Relaxed structures: BaPt4In

In BaPt4In, every In atom was replaced by Al, Ga or Cd. Each began in the structure of BaPt4In, and the atoms and the lattice relaxed within its symmetry.

BaPt4In (F-43m), relaxed in optB86b-vdW (VASP):
{"group": "F-43m", "cell": {"a": 7.794}, "sites": [["Ba", "4a", 0, 0, 0], ["In", "4c", 0.25, 0.25, 0.25], ["Pt", "16e", 0.1242, 0.1242, 0.6242]]}

BaPt4In (F-43m), relaxed in SCAN+rVV10 (VASP):
{"group": "F-43m", "cell": {"a": 7.695}, "sites": [["Ba", "4a", 0, 0, 0], ["In", "4c", 0.25, 0.25, 0.25], ["Pt", "16e", 0.1239, 0.1239, 0.6239]]}

BaPt4Al (F-43m), unstable to distortion according to a learned potential, relaxed in PBEsol (our DFT code):
{"group": "F-43m", "cell": {"a": 7.655}, "sites": [["Al", "4c", 0.25, 0.25, 0.25], ["Ba", "4a", 0, 0, 0], ["Pt", "16e", 0.124, 0.124, 0.624]]}

BaPt4Al (F-43m), unstable to distortion according to a learned potential, relaxed in optB86b-vdW (VASP):
{"group": "F-43m", "cell": {"a": 7.724}, "sites": [["Al", "4c", 0.25, 0.25, 0.25], ["Ba", "4a", 0, 0, 0], ["Pt", "16e", 0.124, 0.124, 0.624]]}

BaPt4Al (F-43m), unstable to distortion according to a learned potential, relaxed in r2SCAN+SOC (our DFT code):
{"group": "F-43m", "cell": {"a": 7.717}, "sites": [["Al", "4c", 0.25, 0.25, 0.25], ["Ba", "4a", 0, 0, 0], ["Pt", "16e", 0.1239, 0.1239, 0.6239]]}

BaPt4Al (F-43m), unstable to distortion according to a learned potential, relaxed in SCAN+rVV10 (VASP):
{"group": "F-43m", "cell": {"a": 7.616}, "sites": [["Al", "4c", 0.25, 0.25, 0.25], ["Ba", "4a", 0, 0, 0], ["Pt", "16e", 0.1238, 0.1238, 0.6238]]}

BaPt4Al (F-43m), unstable to distortion according to a learned potential, relaxed in HSE06 (our DFT code):
{"group": "F-43m", "cell": {"a": 7.698}, "sites": [["Al", "4c", 0.25, 0.25, 0.25], ["Ba", "4a", 0, 0, 0], ["Pt", "16e", 0.124, 0.124, 0.624]]}

BaPt4Ga (F-43m), unstable to distortion according to a learned potential, relaxed in optB86b-vdW (VASP):
{"group": "F-43m", "cell": {"a": 7.74}, "sites": [["Ba", "4a", 0, 0, 0], ["Ga", "4c", 0.25, 0.25, 0.25], ["Pt", "16e", 0.1241, 0.1241, 0.6241]]}

BaPt4Ga (F-43m), unstable to distortion according to a learned potential, relaxed in r2SCAN+SOC (our DFT code):
{"group": "F-43m", "cell": {"a": 7.736}, "sites": [["Ba", "4a", 0, 0, 0], ["Ga", "4c", 0.25, 0.25, 0.25], ["Pt", "16e", 0.1239, 0.1239, 0.6239]]}

BaPt4Ga (F-43m), unstable to distortion according to a learned potential, relaxed in SCAN+rVV10 (VASP):
{"group": "F-43m", "cell": {"a": 7.64}, "sites": [["Ba", "4a", 0, 0, 0], ["Ga", "4c", 0.25, 0.25, 0.25], ["Pt", "16e", 0.1238, 0.1238, 0.6238]]}

BaPt4Cd (F-43m), relaxed in PBEsol (our DFT code):
{"group": "F-43m", "cell": {"a": 7.701}, "sites": [["Ba", "4a", 0, 0, 0], ["Cd", "4c", 0.25, 0.25, 0.25], ["Pt", "16e", 0.1242, 0.1242, 0.6242]]}

BaPt4Cd (F-43m), relaxed in optB86b-vdW (VASP):
{"group": "F-43m", "cell": {"a": 7.77}, "sites": [["Ba", "4a", 0, 0, 0], ["Cd", "4c", 0.25, 0.25, 0.25], ["Pt", "16e", 0.1242, 0.1242, 0.6242]]}

BaPt4Cd (F-43m), relaxed in r2SCAN+SOC (our DFT code):
{"group": "F-43m", "cell": {"a": 7.769}, "sites": [["Ba", "4a", 0, 0, 0], ["Cd", "4c", 0.25, 0.25, 0.25], ["Pt", "16e", 0.1241, 0.1241, 0.6241]]}

BaPt4Cd (F-43m), relaxed in SCAN+rVV10 (VASP):
{"group": "F-43m", "cell": {"a": 7.675}, "sites": [["Ba", "4a", 0, 0, 0], ["Cd", "4c", 0.25, 0.25, 0.25], ["Pt", "16e", 0.124, 0.124, 0.624]]}

BaPt4Cd (F-43m), relaxed in HSE06 (our DFT code):
{"group": "F-43m", "cell": {"a": 7.759}, "sites": [["Ba", "4a", 0, 0, 0], ["Cd", "4c", 0.25, 0.25, 0.25], ["Pt", "16e", 0.1242, 0.1242, 0.6242]]}

BaPt4Cd (F-43m), held on the lattice of BaPt4In, relaxed in r2SCAN (our DFT code):
{"group": "F-43m", "cell": {"a": 7.797}, "sites": [["Ba", "4a", 0, 0, 0], ["Cd", "4c", 0.25, 0.25, 0.25], ["Pt", "16e", 0.1241, 0.1241, 0.6241]]}

BaPt4Cd (F-43m), held on the lattice of BaPt4In, relaxed in PBEsol (our DFT code):
{"group": "F-43m", "cell": {"a": 7.724}, "sites": [["Ba", "4a", 0, 0, 0], ["Cd", "4c", 0.25, 0.25, 0.25], ["Pt", "16e", 0.1242, 0.1242, 0.6242]]}

BaPt4Cd (F-43m), held on the lattice of BaPt4In, relaxed in optB86b-vdW (VASP):
{"group": "F-43m", "cell": {"a": 7.794}, "sites": [["Ba", "4a", 0, 0, 0], ["Cd", "4c", 0.25, 0.25, 0.25], ["Pt", "16e", 0.1242, 0.1242, 0.6242]]}

BaPt4Cd (F-43m), held on the lattice of BaPt4In, relaxed in r2SCAN+SOC (our DFT code):
{"group": "F-43m", "cell": {"a": 7.79}, "sites": [["Ba", "4a", 0, 0, 0], ["Cd", "4c", 0.25, 0.25, 0.25], ["Pt", "16e", 0.1241, 0.1241, 0.6241]]}

BaPt4Cd (F-43m), held on the lattice of BaPt4In, relaxed in SCAN+rVV10 (VASP):
{"group": "F-43m", "cell": {"a": 7.695}, "sites": [["Ba", "4a", 0, 0, 0], ["Cd", "4c", 0.25, 0.25, 0.25], ["Pt", "16e", 0.124, 0.124, 0.624]]}

BaPt4Cd (F-43m), held on the lattice of BaPt4In, relaxed in HSE06 (our DFT code):
{"group": "F-43m", "cell": {"a": 7.774}, "sites": [["Ba", "4a", 0, 0, 0], ["Cd", "4c", 0.25, 0.25, 0.25], ["Pt", "16e", 0.1242, 0.1242, 0.6242]]}
